Magnetic moments of Ba3PdCrO6 (C2/c)

The starting structure is that of Sr3CuRhO6 (C2/c), with Cu replaced by Cr, Sr replaced by Ba, and Rh replaced by Pd.

VASP relaxed the atoms and the lattice in PBE+U, with PBE PAW potentials (O, Cr_pv, Pd, Ba_sv_GW), a 520 eV cutoff, Gaussian smearing of 0.05 eV, U = 3.7 eV on Cr d and 3×3×3 k-points along the computed cell's own vectors. r2SCAN was run once at that geometry, with no U, from the same starting spins. Its potential for Cr has the 3p shell in the core. The spins are collinear and spin–orbit coupling is left out, so no moment has an orbital part. An atom's moment is the part within a sphere round it, so the atoms' moments needn't add up to the cell's. In a test, such moments on V to Ni lay typically 0.2 to 0.4 μB from measured ordered moments. In a test, a search of spin orders like the one below ended with antiparallel spins for three in four known antiferromagnets, and with parallel ones for seven in eight ferromagnets.

Computing times, on virtual CPUs of a shared server
Method | k-points | Work | Runs | Total CPU time
PBE+U (VASP) | 3×3×3 | 1 cell of 22 atoms, relaxed | 5 | 1.8 h
r2SCAN (VASP) | 3×3×3 | 1 cell of 22 atoms, fixed geometry | 1 | 46 min
A total includes any relaxation, mostly from another method's geometry, and further runs for band edges, spin states, other properties or references, whose cells and meshes can differ.

The PBE+U formation energy is against the pure elements, each relaxed by the same method but with no U on Cr. It includes the fitted corrections of Wang et al. (2021) that the Materials Project uses: −0.687 eV for each O and −1.999 eV for each Cr. In a test on known compounds, such values lay typically 0.05 eV per atom from measured enthalpies, and over 0.18 in one case of ten. It doesn't show whether the crystal is stable against other compounds.

The crystal is monoclinic (C2/c). Its 22-atom cell in POSCAR format:
Ba3PdCrO6
1.0
4.8753 -5.1363 -0.0758
4.8753 5.1363 -0.0758
-0.3193 0 7.0584
O Cr Pd Ba
12 2 2 6
Direct
0.7282 0.3918 0.0335
0.6082 0.2718 0.4665
0.2718 0.6082 0.9665
0.3918 0.7282 0.5335
0.9363 0.7729 0.0788
0.2271 0.0637 0.4212
0.0637 0.2271 0.9212
0.7729 0.9363 0.5788
0.8989 0.5234 0.7239
0.4766 0.1011 0.7761
0.5234 0.8989 0.2239
0.1011 0.4766 0.2761
0.2905 0.7095 0.25
0.7095 0.2905 0.75
0 0.5 0
0.5 0 0.5
0.8977 0.1023 0.25
0.1023 0.8977 0.75
0.2428 0.3908 0.6207
0.6092 0.7572 0.8793
0.7572 0.6092 0.3793
0.3908 0.2428 0.1207

Spin moments in μB, in the same order of atoms:
PBE+U: 0.02 0.02 −0.02 −0.02 0.02 0.02 −0.02 −0.02 0.02 0.02 −0.02 −0.02 3.66 −3.66 0.00 0.00 0.00 0.00 0.00 0.00 0.00 0.00
r2SCAN: 0.02 0.02 −0.02 −0.02 0.03 0.03 −0.03 −0.03 0.02 0.02 −0.02 −0.02 3.59 −3.59 0.00 0.00 0.00 0.00 −0.01 −0.01 0.01 0.01

Property | Method and value
Net spin moment of the 22-atom cell | PBE+U gives 0.00 μB, r2SCAN gives 0.00 μB
Formation energy | PBE+U gives −2.353 eV/atom
Volume | PBE+U gives 16.06 Å³ per atom

In PBE+U the state given has antiparallel spins that cancel, and a gap at the computed k-points. Its spins started with sizes of 4 μB on Cr. The crystal was first relaxed from a start with parallel spins, and one other pattern of signs was then tried at that geometry. That lay 2 meV per atom of Cr below the first state, so it was relaxed in its turn and is the one given. The first had parallel spins, with a net moment of 8.00 μB for this cell. So small a difference leaves the true order open. The relaxation kept the symmetry of the atoms and their starting spins. Any distortions of under 0.02 Å were then averaged out.